Crystal record: MnCoIn (F-43m)

MnCoIn was derived from HfCoSb (F-43m) by replacing Hf by Mn, then replacing Sb by In.

VASP relaxed the cell in PBEsol, with PBE PAW potentials (Mn_pv, Co, In_d), a 500 eV cutoff, Gaussian smearing of 0.1 eV. A copy was also relaxed with the machine-learned potential MACE-MPA-0.

Computing times, on virtual CPUs of a shared server
Method | k-points | One run
PBEsol (VASP) | 12×12×12 | 85 s on 1 CPU
MACE-MPA-0 | n/a | under 1 s on 1 CPU
One run is the wall time to compute the 3-atom cell from scratch, at fixed geometry with those k-points, plus any analysis of its bands, orbitals and charges, which differs between methods.

A machine-learned potential finds that this structure, once disturbed, distorts and gains at least 452 meV per atom. The density of states is a broadened average over interpolated bands, and can be 20% or more from the value at the Fermi level itself. The formation energy's elemental references include antiferromagnetic fcc Mn. The Fermi velocity is from interpolated bands, which at times puts it 10 to 20% too low. Bulk MnCoIn was computed with parallel spins. At its relaxed geometry under PBEsol, one antiparallel start ends about 90 meV per magnetic atom higher, and no other order was tried.

Property | Method and value
Formation energy (eV/atom) | PBEsol gives 0.789, MACE-MPA-0 gives 0.673
Spin moment per atom (μB) | PBEsol gives 1.47
Volume per atom (Å³) | PBEsol gives 17.39, MACE-MPA-0 gives 18.82
Density of states at E_F (states/eV per atom) | PBEsol gives 1.28
Mean Fermi velocity (10⁵ m/s) | PBEsol gives 2.2

It has no band gap in PBEsol, and the states at the Fermi level are mainly Co d and Mn d.

At 0 K, MACE-MPA-0 finds it unstable against strain. In PBEsol it is unstable against its elements.

The crystal is cubic (F-43m). Its primitive cell in extended XYZ format, in Å:
3
Lattice="0 2.9656 2.9656 2.9656 0 2.9656 2.9656 2.9656 0" pbc="T T T"
Co 0 0 0
In 1.483 1.483 1.483
Mn 2.966 2.966 2.966